Relaxed structures: Ti4CrFe2Ni

One point defect at a time was put into Ti4CrFe2Ni: Ni-on-Fe antisite (site 1 of 2); Cr-on-Ni antisite. The perfect cell has 32 atoms. Its lattice was held, and the atoms relaxed.

A neutral Cr-on-Ni antisite in Ti4CrFe2Ni (R3m), 32-atom cell, spin-polarized, relaxed in PBE:
{"group": "R3m", "cell": {"a": 8.453, "c": 20.568}, "sites": [["Cr", "3a", 0, 0, 0.2516], ["Cr", "3a", 0, 0, 0.9995], ["Cr", "9b", 0.0009, 0.5004, 0.9987], ["Fe", "3a", 0, 0, 0.5009], ["Fe", "3a", 0, 0, 0.7509], ["Fe", "9b", 0.0001, 0.5, 0.7514], ["Fe", "9b", 0.001, 0.5005, 0.5004], ["Ni", "9b", 0.0002, 0.5001, 0.2491], ["Ti", "3a", 0, 0, 0.1233], ["Ti", "3a", 0, 0, 0.377], ["Ti", "3a", 0, 0, 0.6266], ["Ti", "3a", 0, 0, 0.8723], ["Ti", "9b", 0, 0.5, 0.1232], ["Ti", "9b", 0, 0.5, 0.6266], ["Ti", "9b", 0.0002, 0.5001, 0.3773], ["Ti", "9b", 0.0003, 0.5001, 0.8727]]}
